Crystal record: HfMoO5 (C2/c)

HfMoO5 was derived from ZrMoO5 (C2/c) by replacing Zr by Hf.

Method
Structure relaxed by r2SCAN in our DFT code. Relaxed separately: the hybrid HSE06 (our DFT code) and PBEsol (our DFT code).

Computing times, on virtual CPUs of a shared AMD EPYC server
Method | k-points | One run
r2SCAN (our DFT code) | 5×5×4 | 76 s on 1 CPU
r2SCAN (GPAW) | 5×5×4 | not given
PBEsol (our DFT code) | 5×5×4 | 38 s on 1 CPU
r2SCAN+D3(BJ) (our DFT code) | 5×5×4 | 46 s on 1 CPU
HSE06 (our DFT code) | 5×5×4 | 52 s on 4 CPUs
TPSSh (VASP) | 3×3×2 | not given
One run is the wall time to compute the 14-atom cell from scratch, at fixed geometry with those k-points, plus any analysis of its bands, orbitals and charges, which differs between methods.

Structure
The crystal is monoclinic (C2/c). Its primitive cell in extended XYZ format, in Å:
14
Lattice="4.1009 -4.0625 -0.056 4.1009 4.0625 -0.056 -3.671 0 6.8518" pbc="T T T"
O 1.348 3.663 5.083
O 3.183 -3.663 1.657
O 1.94 -1.987 3.793
O 2.591 1.987 2.946
O 0.755 -1.987 6.372
O 3.775 1.987 0.368
O 2.665 0.051 5.71
O 1.866 -0.051 1.03
O 0.03 0.051 4.456
O 4.501 -0.051 2.284
Hf -1.836 0 3.426
Hf 0 0 0
Mo 1.348 -0.936 5.083
Mo 3.183 0.936 1.657

Stability
At 0 K, PBEsol finds no imaginary vibration at the zone centre, though the machine-learned potential CHGNet 0.3.0+D3(BJ) finds a vibration that is very soft or unstable.

Properties
Property | Method and value
Band gap (eV) | r2SCAN gives 2.47, HSE06 gives 3.66, PBEsol gives 2.02
Formation energy (eV/atom) | r2SCAN gives −2.730, HSE06 gives −2.583, PBEsol gives −2.564
Volume per atom (Å³) | r2SCAN gives 16.19, HSE06 gives 17.21, PBEsol gives 17.03
Mean static permittivity | PBEsol gives 23.6
Bulk modulus (GPa) | PBEsol gives 39
Harmonic-mean electron mass (m_e) | r2SCAN gives 1.237, PBEsol gives 1.033

In r2SCAN the gap is indirect; the valence edge is mainly O p.